Relaxed structures: Mg2SiO4

In Mg2SiO4, every O atom was replaced by S or Se. Each began in the structure of Mg2SiO4, and the atoms and the lattice relaxed within its symmetry.

Mg2SiO4 (Fd-3m), relaxed in OFR2 (VASP):
{"group": "Fd-3m", "origin": 2, "cell": {"a": 8.058}, "sites": [["Mg", "16c", 0, 0, 0], ["O", "32e", 0.0051, 0.0051, 0.7449], ["Si", "8b", 0.125, 0.125, 0.625]]}

Mg2SiO4 (Fd-3m), relaxed in optB88-vdW (SIESTA):
{"group": "Fd-3m", "origin": 2, "cell": {"a": 8.146}, "sites": [["Mg", "16c", 0, 0, 0], ["O", "32e", 0.0051, 0.0051, 0.7449], ["Si", "8b", 0.125, 0.125, 0.625]]}

Mg2SiS4 (Fd-3m), relaxed in r2SCAN (our DFT code):
{"group": "Fd-3m", "origin": 2, "cell": {"a": 10.167}, "sites": [["Mg", "16c", 0, 0, 0], ["S", "32e", 0.0023, 0.0023, 0.7477], ["Si", "8b", 0.125, 0.125, 0.625]]}

Mg2SiS4 (Fd-3m), relaxed in r2SCAN+D3(BJ) (our DFT code):
{"group": "Fd-3m", "origin": 2, "cell": {"a": 10.113}, "sites": [["Mg", "16c", 0, 0, 0], ["S", "32e", 0.0021, 0.0021, 0.7479], ["Si", "8b", 0.125, 0.125, 0.625]]}

Mg2SiS4 (Fd-3m), relaxed in OFR2 (VASP):
{"group": "Fd-3m", "origin": 2, "cell": {"a": 10.104}, "sites": [["Mg", "16c", 0, 0, 0], ["S", "32e", 0.0016, 0.0016, 0.7484], ["Si", "8b", 0.125, 0.125, 0.625]]}

Mg2SiS4 (Fd-3m), relaxed in optB88-vdW (SIESTA):
{"group": "Fd-3m", "origin": 2, "cell": {"a": 10.264}, "sites": [["Mg", "16c", 0, 0, 0], ["S", "32e", 0.001, 0.001, 0.749], ["Si", "8b", 0.125, 0.125, 0.625]]}

Mg2SiSe4 (Fd-3m), relaxed in r2SCAN+D3(BJ) (our DFT code):
{"group": "Fd-3m", "origin": 2, "cell": {"a": 10.686}, "sites": [["Mg", "16c", 0, 0, 0], ["Se", "32e", 0.0006, 0.0006, 0.7494], ["Si", "8b", 0.125, 0.125, 0.625]]}

Mg2SiSe4 (Fd-3m), relaxed in OFR2 (VASP):
{"group": "Fd-3m", "origin": 2, "cell": {"a": 10.677}, "sites": [["Mg", "16c", 0, 0, 0], ["Se", "32e", 0, 0, 0.25], ["Si", "8b", 0.125, 0.125, 0.625]]}

Mg2SiSe4 (Fd-3m), relaxed in optB88-vdW (SIESTA):
{"group": "Fd-3m", "origin": 2, "cell": {"a": 10.881}, "sites": [["Mg", "16c", 0, 0, 0], ["Se", "32e", 0.0004, 0.0004, 0.2496], ["Si", "8b", 0.125, 0.125, 0.625]]}
